Relaxed structures: FeCo2B

Films of FeCo2B with (010) faces were cut to different thicknesses. Each has the bulk's composition, and bare surfaces. The in-plane lattice was held at the bulk's, and all atoms relaxed.

The (010) surface of FeCo2B (Pnma), 6.5 Å film, spin-polarized, relaxed in PBEsol:
16
Lattice="4.351 0 0 0 5.1776 0 0 0 18.7794" pbc="T T F"
Co 2.844 0.939 6.628
Co 3.683 3.528 6.628
Fe 0.586 0.111 7.683
Fe 1.59 2.7 7.683
B 4.018 1.985 7.795
B 2.509 4.574 7.795
Co 2.857 0.93 9.083
Co 3.67 3.519 9.083
Co 0.681 1.659 9.697
Co 1.494 4.247 9.697
B 1.842 0.604 10.984
B 0.333 3.193 10.984
Fe 2.761 2.478 11.097
Fe 3.765 5.067 11.097
Co 0.668 1.649 12.152
Co 1.507 4.238 12.152

The (010) surface of FeCo2B (Pnma), 6.5 Å film, spin-polarized, relaxed in r2SCAN:
16
Lattice="4.4387 0 0 0 5.2589 0 0 0 18.7794" pbc="T T F"
Co 2.952 0.96 6.589
Co 3.706 3.589 6.589
Fe 0.569 0.097 7.727
Fe 1.651 2.727 7.727
B 4.109 2.034 7.765
B 2.55 4.663 7.765
Co 2.914 0.938 9.081
Co 3.744 3.567 9.081
Co 0.695 1.691 9.699
Co 1.525 4.321 9.699
B 1.889 0.596 11.015
B 0.33 3.225 11.015
Fe 2.788 2.532 11.052
Fe 3.87 5.162 11.052
Co 0.732 1.67 12.191
Co 1.487 4.299 12.191

The (010) surface of FeCo2B (Pnma), 9.8 Å film, spin-polarized, relaxed in PBEsol:
24
Lattice="4.351 0 0 0 5.1776 0 0 0 22.0346" pbc="T T F"
Co 2.845 0.942 6.618
Co 3.682 3.531 6.618
Fe 0.588 0.117 7.694
Fe 1.588 2.706 7.694
B 4.021 1.981 7.788
B 2.506 4.57 7.788
Co 2.826 0.948 9.058
Co 3.701 3.537 9.058
Co 0.654 1.652 9.743
Co 1.521 4.241 9.743
B 1.83 0.591 11.017
Fe 2.729 2.485 11.017
B 0.346 3.18 11.017
Fe 3.797 5.074 11.017
Co 0.654 1.652 12.291
Co 1.521 4.241 12.291
Co 2.826 0.948 12.977
Co 3.701 3.537 12.977
B 4.021 1.981 14.246
B 2.506 4.57 14.246
Fe 0.588 0.117 14.341
Fe 1.588 2.706 14.341
Co 2.845 0.942 15.417
Co 3.682 3.531 15.417

The (010) surface of FeCo2B (Pnma), 9.8 Å film, spin-polarized, relaxed in r2SCAN:
24
Lattice="4.4387 0 0 0 5.2589 0 0 0 22.0346" pbc="T T F"
Co 2.953 0.958 6.593
Co 3.705 3.587 6.593
Fe 0.565 0.094 7.73
Fe 1.654 2.724 7.73
B 4.127 2.029 7.769
B 2.531 4.659 7.769
Co 2.906 0.949 9.066
Co 3.752 3.579 9.066
Co 0.692 1.703 9.724
Co 1.528 4.333 9.724
B 1.841 0.591 11.017
Fe 2.77 2.526 11.017
B 0.378 3.22 11.017
Fe 3.888 5.155 11.017
Co 0.692 1.703 12.311
Co 1.528 4.333 12.311
Co 2.906 0.949 12.969
Co 3.752 3.579 12.969
Fe 0.565 0.094 14.305
B 4.127 2.029 14.265
Fe 1.654 2.724 14.305
B 2.531 4.659 14.265
Co 2.953 0.958 15.441
Co 3.705 3.587 15.441

The (010) surface of FeCo2B (Pnma), 13.0 Å film, spin-polarized, relaxed in PBEsol:
32
Lattice="4.351 0 0 0 5.1776 0 0 0 25.2899" pbc="T T F"
Co 2.843 0.937 6.619
Co 3.684 3.525 6.619
Fe 0.586 0.111 7.691
Fe 1.589 2.699 7.691
B 4.021 1.976 7.789
B 2.505 4.565 7.789
Co 2.83 0.941 9.061
Co 3.697 3.53 9.061
Co 0.659 1.651 9.737
Co 1.517 4.239 9.737
B 1.832 0.59 11.018
Fe 2.732 2.478 11.024
B 0.343 3.179 11.018
Fe 3.795 5.067 11.024
Co 0.636 1.639 12.275
Co 1.54 4.228 12.275
Co 2.811 0.949 13.015
Co 3.715 3.538 13.015
Fe 0.556 0.111 14.266
B 4.008 1.999 14.272
Fe 1.619 2.7 14.266
B 2.519 4.587 14.272
Co 2.834 0.938 15.553
Co 3.692 3.527 15.553
Co 0.654 1.648 16.229
Co 1.521 4.237 16.229
B 1.846 0.613 17.501
B 0.33 3.201 17.501
Fe 2.762 2.478 17.599
Fe 3.765 5.067 17.599
Co 0.667 1.652 18.671
Co 1.508 4.241 18.671

The (010) surface of FeCo2B (Pnma), 13.0 Å film, spin-polarized, relaxed in r2SCAN:
32
Lattice="4.4387 0 0 0 5.2589 0 0 0 25.2899" pbc="T T F"
Co 2.954 0.957 6.588
Co 3.704 3.586 6.588
Fe 0.566 0.095 7.722
Fe 1.654 2.725 7.722
B 4.127 2.029 7.764
B 2.531 4.659 7.764
Co 2.91 0.946 9.063
Co 3.748 3.576 9.063
Co 0.698 1.703 9.717
Co 1.522 4.333 9.717
B 1.854 0.587 11.02
Fe 2.766 2.525 11.015
B 0.365 3.217 11.02
Fe 3.892 5.155 11.015
Co 0.682 1.687 12.301
Co 1.537 4.317 12.301
Co 2.902 0.942 12.989
Co 3.756 3.572 12.989
Fe 0.547 0.104 14.275
B 4.074 2.042 14.27
Fe 1.672 2.734 14.275
B 2.584 4.671 14.27
Co 2.917 0.926 15.573
Co 3.741 3.556 15.573
Co 0.691 1.683 16.226
Co 1.529 4.312 16.226
B 1.908 0.6 17.526
B 0.311 3.23 17.526
Fe 2.785 2.534 17.568
Fe 3.873 5.164 17.568
Co 0.735 1.673 18.702
Co 1.484 4.302 18.702

The (010) surface of FeCo2B (Pnma), 16.3 Å film, spin-polarized, relaxed in PBEsol:
40
Lattice="4.351 0 0 0 5.1776 0 0 0 28.5451" pbc="T T F"
Co 2.843 0.94 6.618
Co 3.683 3.529 6.618
Fe 0.586 0.115 7.692
Fe 1.589 2.704 7.692
B 4.021 1.98 7.788
B 2.506 4.569 7.788
Co 2.828 0.945 9.06
Co 3.698 3.534 9.06
Co 0.657 1.653 9.738
Co 1.519 4.242 9.738
B 1.834 0.593 11.017
Fe 2.731 2.481 11.022
B 0.342 3.182 11.017
Fe 3.796 5.069 11.022
Co 0.638 1.643 12.275
Co 1.538 4.231 12.275
Co 2.814 0.95 13.011
Co 3.712 3.539 13.011
Fe 0.564 0.12 14.273
B 4.009 1.996 14.273
Fe 1.611 2.709 14.273
B 2.518 4.585 14.273
Co 2.814 0.95 15.534
Co 3.712 3.539 15.534
Co 0.638 1.643 16.271
Co 1.538 4.231 16.271
B 1.834 0.593 17.528
Fe 2.731 2.481 17.523
B 0.342 3.182 17.528
Fe 3.796 5.069 17.523
Co 0.657 1.653 18.807
Co 1.519 4.242 18.807
Co 2.828 0.945 19.486
Co 3.698 3.534 19.486
B 4.021 1.98 20.757
B 2.506 4.569 20.757
Fe 0.586 0.115 20.853
Fe 1.589 2.704 20.853
Co 2.843 0.94 21.927
Co 3.683 3.529 21.927

The (010) surface of FeCo2B (Pnma), 16.3 Å film, spin-polarized, relaxed in r2SCAN:
40
Lattice="4.4387 0 0 0 5.2589 0 0 0 28.5451" pbc="T T F"
Co 2.954 0.958 6.588
Co 3.704 3.587 6.588
Fe 0.566 0.095 7.721
Fe 1.653 2.725 7.721
B 4.128 2.029 7.763
B 2.53 4.658 7.763
Co 2.909 0.946 9.061
Co 3.749 3.575 9.061
Co 0.697 1.703 9.716
Co 1.523 4.333 9.716
B 1.853 0.588 11.016
Fe 2.767 2.525 11.011
B 0.366 3.218 11.016
Fe 3.891 5.154 11.011
Co 0.686 1.691 12.3
Co 1.533 4.32 12.3
Co 2.909 0.942 12.985
Co 3.749 3.572 12.985
Fe 0.543 0.103 14.273
B 4.088 2.044 14.273
Fe 1.676 2.733 14.273
B 2.57 4.674 14.273
Co 2.909 0.942 15.56
Co 3.749 3.572 15.56
Co 0.686 1.691 16.246
Co 1.533 4.32 16.246
B 1.853 0.588 17.529
Fe 2.767 2.525 17.534
B 0.366 3.218 17.529
Fe 3.891 5.154 17.534
Co 0.697 1.703 18.829
Co 1.523 4.333 18.829
Co 2.909 0.946 19.484
Co 3.749 3.575 19.484
Fe 0.566 0.095 20.824
B 4.128 2.029 20.783
Fe 1.653 2.725 20.824
B 2.53 4.658 20.783
Co 2.954 0.958 21.957
Co 3.704 3.587 21.957
